Relaxed structures: AlN

In AlN, a fraction x of the N atoms was replaced by Sb. Every composition used one cell of 8 atoms with 4 of these sites, and the atoms and the lattice relaxed.

Al4Sb3N (Cm), unstable to distortion according to a learned potential, relaxed in r2SCAN:
{"group": "Cm", "cell": {"a": 14.938, "b": 4.089, "c": 6.892, "beta": 117.07}, "sites": [["Al", "2a", 0.0034, 0, 0.3268], ["Al", "2a", 0.0433, 0.5, 0.8855], ["Al", "2a", 0.2206, 0, 0.9425], ["Al", "2a", 0.2463, 0.5, 0.3443], ["N", "2a", 0.1872, 0.5, 0.0318], ["Sb", "2a", 0.1967, 0, 0.5162], ["Sb", "2a", 0.4204, 0, 0.0872], ["Sb", "2a", 0.4522, 0.5, 0.6358]]}

Al4Sb3N (Cm), unstable to distortion according to a learned potential, relaxed in PBEsol:
{"group": "Cm", "cell": {"a": 14.971, "b": 4.038, "c": 6.719, "beta": 116.04}, "sites": [["Al", "2a", 0.0078, 0, 0.7103], ["Al", "2a", 0.0452, 0.5, 0.2004], ["Al", "2a", 0.214, 0, 0.4701], ["Al", "2a", 0.251, 0.5, 0.1431], ["N", "2a", 0.1872, 0.5, 0.3358], ["Sb", "2a", 0.1987, 0, 0.8649], ["Sb", "2a", 0.4114, 0, 0.7585], ["Sb", "2a", 0.4547, 0.5, 0.287]]}
